Relaxed structures: In6PSb5

Hydrostatic pressure was applied to In6PSb5. The atoms and the lattice relaxed at each pressure.

In6PSb5 (C222), relaxed in optPBE-vdW (VASP):
{"group": "C222", "cell": {"a": 6.547, "b": 19.622, "c": 6.555}, "sites": [["In", "4k", 0.25, 0.25, 0.7401], ["In", "8l", 0.2368, 0.4224, 0.2322], ["P", "2b", 0, 0.5, 0], ["Sb", "2d", 0, 0, 0.5], ["Sb", "4g", 0, 0.1658, 0], ["Sb", "4h", 0, 0.3383, 0.5]]}

In6PSb5 (C222), relaxed in r2SCAN+SOC (our DFT code):
{"group": "C222", "cell": {"a": 6.446, "b": 19.315, "c": 6.449}, "sites": [["In", "4k", 0.25, 0.25, 0.741], ["In", "8l", 0.2366, 0.4224, 0.2327], ["P", "2b", 0, 0.5, 0], ["Sb", "2d", 0, 0, 0.5], ["Sb", "4g", 0, 0.1656, 0], ["Sb", "4h", 0, 0.338, 0.5]]}

In6PSb5 (C222), relaxed in HSE06 (our DFT code):
{"group": "C222", "cell": {"a": 6.438, "b": 19.291, "c": 6.439}, "sites": [["In", "4k", 0.25, 0.25, 0.7411], ["In", "8l", 0.2366, 0.4223, 0.233], ["P", "2b", 0, 0.5, 0], ["Sb", "2d", 0, 0, 0.5], ["Sb", "4g", 0, 0.1656, 0], ["Sb", "4h", 0, 0.3379, 0.5]]}

In6PSb5 (C222), relaxed in r2SCANh (our DFT code):
{"group": "C222", "cell": {"a": 6.425, "b": 19.253, "c": 6.427}, "sites": [["In", "4k", 0.25, 0.25, 0.741], ["In", "8l", 0.2367, 0.4223, 0.2329], ["P", "2b", 0, 0.5, 0], ["Sb", "2d", 0, 0, 0.5], ["Sb", "4g", 0, 0.1656, 0], ["Sb", "4h", 0, 0.3379, 0.5]]}

In6PSb5 (C222), relaxed in LDA (CP2K):
{"group": "C222", "cell": {"a": 6.357, "b": 19.051, "c": 6.362}, "sites": [["In", "4k", 0.25, 0.25, 0.7405], ["In", "8l", 0.237, 0.4222, 0.2328], ["P", "2b", 0, 0.5, 0], ["Sb", "2d", 0, 0, 0.5], ["Sb", "4g", 0, 0.1658, 0], ["Sb", "4h", 0, 0.3381, 0.5]]}

In6PSb5 (C222), at 0.5 GPa, relaxed in r2SCAN (our DFT code):
{"group": "C222", "cell": {"a": 6.424, "b": 19.244, "c": 6.426}, "sites": [["In", "4k", 0.25, 0.25, 0.7405], ["In", "8l", 0.2367, 0.4223, 0.2325], ["P", "2b", 0, 0.5, 0], ["Sb", "2d", 0, 0, 0.5], ["Sb", "4g", 0, 0.1657, 0], ["Sb", "4h", 0, 0.3381, 0.5]]}

In6PSb5 (C222), at 0.5 GPa, relaxed in PBEsol (our DFT code):
{"group": "C222", "cell": {"a": 6.385, "b": 19.141, "c": 6.394}, "sites": [["In", "4k", 0.25, 0.25, 0.7398], ["In", "8l", 0.2368, 0.4224, 0.232], ["P", "2b", 0, 0.5, 0], ["Sb", "2d", 0, 0, 0.5], ["Sb", "4g", 0, 0.1659, 0], ["Sb", "4h", 0, 0.3384, 0.5]]}

In6PSb5 (C222), at 0.5 GPa, relaxed in HSE06 (our DFT code):
{"group": "C222", "cell": {"a": 6.416, "b": 19.225, "c": 6.418}, "sites": [["In", "4k", 0.25, 0.25, 0.7409], ["In", "8l", 0.2367, 0.4223, 0.2328], ["P", "2b", 0, 0.5, 0], ["Sb", "2d", 0, 0, 0.5], ["Sb", "4g", 0, 0.1656, 0], ["Sb", "4h", 0, 0.3379, 0.5]]}

In6PSb5 (C222), at 0.5 GPa, relaxed in r2SCANh (our DFT code):
{"group": "C222", "cell": {"a": 6.404, "b": 19.189, "c": 6.406}, "sites": [["In", "4k", 0.25, 0.25, 0.7408], ["In", "8l", 0.2367, 0.4223, 0.2328], ["P", "2b", 0, 0.5, 0], ["Sb", "2d", 0, 0, 0.5], ["Sb", "4g", 0, 0.1657, 0], ["Sb", "4h", 0, 0.338, 0.5]]}

In6PSb5 (C222), at 1 GPa, relaxed in r2SCAN (our DFT code):
{"group": "C222", "cell": {"a": 6.403, "b": 19.18, "c": 6.405}, "sites": [["In", "4k", 0.25, 0.25, 0.7403], ["In", "8l", 0.2368, 0.4224, 0.2324], ["P", "2b", 0, 0.5, 0], ["Sb", "2d", 0, 0, 0.5], ["Sb", "4g", 0, 0.1658, 0], ["Sb", "4h", 0, 0.3382, 0.5]]}

In6PSb5 (C222), at 1 GPa, relaxed in PBEsol (our DFT code):
{"group": "C222", "cell": {"a": 6.363, "b": 19.076, "c": 6.373}, "sites": [["In", "4k", 0.25, 0.25, 0.7395], ["In", "8l", 0.2369, 0.4225, 0.2318], ["P", "2b", 0, 0.5, 0], ["Sb", "2d", 0, 0, 0.5], ["Sb", "4g", 0, 0.166, 0], ["Sb", "4h", 0, 0.3385, 0.5]]}

In6PSb5 (C222), at 1 GPa, relaxed in HSE06 (our DFT code):
{"group": "C222", "cell": {"a": 6.395, "b": 19.161, "c": 6.397}, "sites": [["In", "4k", 0.25, 0.25, 0.7407], ["In", "8l", 0.2367, 0.4223, 0.2327], ["P", "2b", 0, 0.5, 0], ["Sb", "2d", 0, 0, 0.5], ["Sb", "4g", 0, 0.1657, 0], ["Sb", "4h", 0, 0.338, 0.5]]}

In6PSb5 (C222), at 1 GPa, relaxed in r2SCANh (our DFT code):
{"group": "C222", "cell": {"a": 6.383, "b": 19.128, "c": 6.385}, "sites": [["In", "4k", 0.25, 0.25, 0.7405], ["In", "8l", 0.2368, 0.4223, 0.2326], ["P", "2b", 0, 0.5, 0], ["Sb", "2d", 0, 0, 0.5], ["Sb", "4g", 0, 0.1657, 0], ["Sb", "4h", 0, 0.3381, 0.5]]}

In6PSb5 (C222), at 1.5 GPa, relaxed in r2SCAN (our DFT code):
{"group": "C222", "cell": {"a": 6.382, "b": 19.12, "c": 6.385}, "sites": [["In", "4k", 0.25, 0.25, 0.74], ["In", "8l", 0.2369, 0.4224, 0.2322], ["P", "2b", 0, 0.5, 0], ["Sb", "2d", 0, 0, 0.5], ["Sb", "4g", 0, 0.1659, 0], ["Sb", "4h", 0, 0.3383, 0.5]]}

In6PSb5 (C222), at 1.5 GPa, relaxed in PBEsol (our DFT code):
{"group": "C222", "cell": {"a": 6.342, "b": 19.014, "c": 6.353}, "sites": [["In", "4k", 0.25, 0.25, 0.7391], ["In", "8l", 0.237, 0.4225, 0.2315], ["P", "2b", 0, 0.5, 0], ["Sb", "2d", 0, 0, 0.5], ["Sb", "4g", 0, 0.1661, 0], ["Sb", "4h", 0, 0.3386, 0.5]]}

In6PSb5 (C222), at 1.5 GPa, relaxed in HSE06 (our DFT code):
{"group": "C222", "cell": {"a": 6.374, "b": 19.101, "c": 6.377}, "sites": [["In", "4k", 0.25, 0.25, 0.7405], ["In", "8l", 0.2368, 0.4223, 0.2325], ["P", "2b", 0, 0.5, 0], ["Sb", "2d", 0, 0, 0.5], ["Sb", "4g", 0, 0.1658, 0], ["Sb", "4h", 0, 0.3381, 0.5]]}

In6PSb5 (C222), at 1.5 GPa, relaxed in r2SCANh (our DFT code):
{"group": "C222", "cell": {"a": 6.364, "b": 19.07, "c": 6.366}, "sites": [["In", "4k", 0.25, 0.25, 0.7403], ["In", "8l", 0.2369, 0.4223, 0.2324], ["P", "2b", 0, 0.5, 0], ["Sb", "2d", 0, 0, 0.5], ["Sb", "4g", 0, 0.1658, 0], ["Sb", "4h", 0, 0.3382, 0.5]]}

In6PSb5 (C222), at 2 GPa, relaxed in r2SCAN (our DFT code):
{"group": "C222", "cell": {"a": 6.363, "b": 19.063, "c": 6.365}, "sites": [["In", "4k", 0.25, 0.25, 0.7397], ["In", "8l", 0.2369, 0.4224, 0.232], ["P", "2b", 0, 0.5, 0], ["Sb", "2d", 0, 0, 0.5], ["Sb", "4g", 0, 0.1659, 0], ["Sb", "4h", 0, 0.3384, 0.5]]}

In6PSb5 (C222), at 2 GPa, relaxed in PBEsol (our DFT code):
{"group": "C222", "cell": {"a": 6.322, "b": 18.955, "c": 6.333}, "sites": [["In", "4k", 0.25, 0.25, 0.7387], ["In", "8l", 0.2371, 0.4225, 0.2313], ["P", "2b", 0, 0.5, 0], ["Sb", "2d", 0, 0, 0.5], ["Sb", "4g", 0, 0.1662, 0], ["Sb", "4h", 0, 0.3387, 0.5]]}

In6PSb5 (C222), at 2 GPa, relaxed in optPBE-vdW (VASP):
{"group": "C222", "cell": {"a": 6.443, "b": 19.316, "c": 6.455}, "sites": [["In", "4k", 0.25, 0.25, 0.7385], ["In", "8l", 0.2373, 0.4224, 0.2313], ["P", "2b", 0, 0.5, 0], ["Sb", "2d", 0, 0, 0.5], ["Sb", "4g", 0, 0.1662, 0], ["Sb", "4h", 0, 0.3388, 0.5]]}

In6PSb5 (C222), at 2 GPa, relaxed in r2SCAN+SOC (our DFT code):
{"group": "C222", "cell": {"a": 6.362, "b": 19.056, "c": 6.364}, "sites": [["In", "4k", 0.25, 0.25, 0.7399], ["In", "8l", 0.2369, 0.4224, 0.2321], ["P", "2b", 0, 0.5, 0], ["Sb", "2d", 0, 0, 0.5], ["Sb", "4g", 0, 0.1659, 0], ["Sb", "4h", 0, 0.3383, 0.5]]}

In6PSb5 (C222), at 2 GPa, relaxed in HSE06 (our DFT code):
{"group": "C222", "cell": {"a": 6.355, "b": 19.043, "c": 6.358}, "sites": [["In", "4k", 0.25, 0.25, 0.7402], ["In", "8l", 0.2369, 0.4223, 0.2323], ["P", "2b", 0, 0.5, 0], ["Sb", "2d", 0, 0, 0.5], ["Sb", "4g", 0, 0.1658, 0], ["Sb", "4h", 0, 0.3382, 0.5]]}

In6PSb5 (C222), at 2 GPa, relaxed in r2SCANh (our DFT code):
{"group": "C222", "cell": {"a": 6.345, "b": 19.015, "c": 6.348}, "sites": [["In", "4k", 0.25, 0.25, 0.74], ["In", "8l", 0.2369, 0.4223, 0.2323], ["P", "2b", 0, 0.5, 0], ["Sb", "2d", 0, 0, 0.5], ["Sb", "4g", 0, 0.1659, 0], ["Sb", "4h", 0, 0.3383, 0.5]]}

In6PSb5 (C222), at 2 GPa, relaxed in LDA (CP2K):
{"group": "C222", "cell": {"a": 6.279, "b": 18.817, "c": 6.285}, "sites": [["In", "4k", 0.25, 0.25, 0.7394], ["In", "8l", 0.2373, 0.4223, 0.232], ["P", "2b", 0, 0.5, 0], ["Sb", "2d", 0, 0, 0.5], ["Sb", "4g", 0, 0.1661, 0], ["Sb", "4h", 0, 0.3385, 0.5]]}
